Relaxed structures: Ce2RuFeSi2

In Ce2RuFeSi2, every Ce atom was replaced by Y, La, Pr or Lu. Each began in the structure of Ce2RuFeSi2, and the atoms and the lattice relaxed within its symmetry.

Pr2RuFeSi2 (P-4m2), spin-polarized, relaxed in PBEsol (VASP) (doubtful):
{"group": "P-4m2", "cell": {"a": 4.079, "c": 6.674}, "sites": [["Fe", "1a", 0, 0, 0], ["Pr", "2g", 0, 0.5, 0.6771], ["Ru", "1b", 0.5, 0.5, 0], ["Si", "2g", 0, 0.5, 0.1807]]}

Lu2RuFeSi2 (P-4m2), held on the lattice of Ce2RuFeSi2, relaxed in PBEsol (VASP):
{"group": "P-4m2", "cell": {"a": 4.077, "c": 6.621}, "sites": [["Fe", "1a", 0, 0, 0], ["Lu", "2g", 0, 0.5, 0.6911], ["Ru", "1b", 0.5, 0.5, 0], ["Si", "2g", 0, 0.5, 0.1869]]}
